Relaxed structures: InGaAlN3

Biaxial strain was applied to InGaAlN3 in the (001) plane. Positive strain is tensile. Indices refer to the conventional cell of the ordered crystal (Cm). The atoms and the rest of the lattice relaxed, so that the only stress is the imposed one.

InGaAlN3 (Cm), relaxed in PBEsol (VASP):
{"group": "Cm", "cell": {"a": 12.114, "b": 3.264, "c": 7.785, "beta": 105.31}, "sites": [["Al", "2a", 0.1092, 0, 0.2246], ["Al", "2a", 0.2807, 0.5, 0.5483], ["Ga", "2a", 0.3891, 0, 0.2773], ["Ga", "2a", 0.4435, 0, 0.895], ["In", "2a", 0.0538, 0, 0.6063], ["In", "2a", 0.2223, 0.5, 0.948], ["N", "2a", 0.0902, 0.5, 0.0855], ["N", "2a", 0.1656, 0.5, 0.6677], ["N", "2a", 0.2622, 0, 0.4017], ["N", "2a", 0.3306, 0, 0.0261], ["N", "2a", 0.4208, 0.5, 0.7415], ["N", "2a", 0.4819, 0.5, 0.3282]]}

InGaAlN3 (Cm), -1.5% biaxial strain in the (001) plane, relaxed in PBEsol (VASP):
{"group": "Cm", "cell": {"a": 11.933, "b": 3.215, "c": 7.877, "beta": 105.1}, "sites": [["Al", "2a", 0.1099, 0, 0.2249], ["Al", "2a", 0.2812, 0.5, 0.549], ["Ga", "2a", 0.3882, 0, 0.2755], ["Ga", "2a", 0.444, 0, 0.8957], ["In", "2a", 0.0523, 0, 0.6033], ["In", "2a", 0.2208, 0.5, 0.9449], ["N", "2a", 0.0905, 0.5, 0.0858], ["N", "2a", 0.1663, 0.5, 0.6693], ["N", "2a", 0.2623, 0, 0.4022], ["N", "2a", 0.3312, 0, 0.0277], ["N", "2a", 0.4209, 0.5, 0.7423], ["N", "2a", 0.4826, 0.5, 0.3293]]}

InGaAlN3 (Cm), +1.5% biaxial strain in the (001) plane, relaxed in PBEsol (VASP):
{"group": "Cm", "cell": {"a": 12.296, "b": 3.313, "c": 7.693, "beta": 105.55}, "sites": [["Al", "2a", 0.1086, 0, 0.2244], ["Al", "2a", 0.2804, 0.5, 0.5477], ["Ga", "2a", 0.3899, 0, 0.2789], ["Ga", "2a", 0.4431, 0, 0.8945], ["In", "2a", 0.0551, 0, 0.609], ["In", "2a", 0.2237, 0.5, 0.9508], ["N", "2a", 0.0902, 0.5, 0.0854], ["N", "2a", 0.1648, 0.5, 0.6659], ["N", "2a", 0.2623, 0, 0.4014], ["N", "2a", 0.3298, 0, 0.0243], ["N", "2a", 0.4209, 0.5, 0.741], ["N", "2a", 0.4813, 0.5, 0.3268]]}

InGaAlN3 (Cm), +3% biaxial strain in the (001) plane, relaxed in PBEsol (VASP):
{"group": "Cm", "cell": {"a": 12.478, "b": 3.362, "c": 7.601, "beta": 105.81}, "sites": [["Al", "2a", 0.1081, 0, 0.2242], ["Al", "2a", 0.28, 0.5, 0.5473], ["Ga", "2a", 0.3906, 0, 0.2803], ["Ga", "2a", 0.4428, 0, 0.8941], ["In", "2a", 0.0563, 0, 0.6116], ["In", "2a", 0.2249, 0.5, 0.9536], ["N", "2a", 0.0903, 0.5, 0.0856], ["N", "2a", 0.1639, 0.5, 0.6638], ["N", "2a", 0.2624, 0, 0.4015], ["N", "2a", 0.329, 0, 0.0222], ["N", "2a", 0.421, 0.5, 0.7407], ["N", "2a", 0.4807, 0.5, 0.3252]]}

InGaAlN3 (Cm), +3% biaxial strain in the (001) plane, other dimensions held, relaxed in PBEsol (VASP):
{"group": "Cm", "cell": {"a": 12.478, "b": 3.362, "c": 7.801, "beta": 105.75}, "sites": [["Al", "2a", 0.1083, 0, 0.224], ["Al", "2a", 0.2799, 0.5, 0.5485], ["Ga", "2a", 0.3899, 0, 0.2781], ["Ga", "2a", 0.443, 0, 0.8947], ["In", "2a", 0.0552, 0, 0.6087], ["In", "2a", 0.2241, 0.5, 0.9508], ["N", "2a", 0.0905, 0.5, 0.0852], ["N", "2a", 0.1644, 0.5, 0.6662], ["N", "2a", 0.2623, 0, 0.402], ["N", "2a", 0.3297, 0, 0.024], ["N", "2a", 0.4211, 0.5, 0.7409], ["N", "2a", 0.4815, 0.5, 0.3268]]}
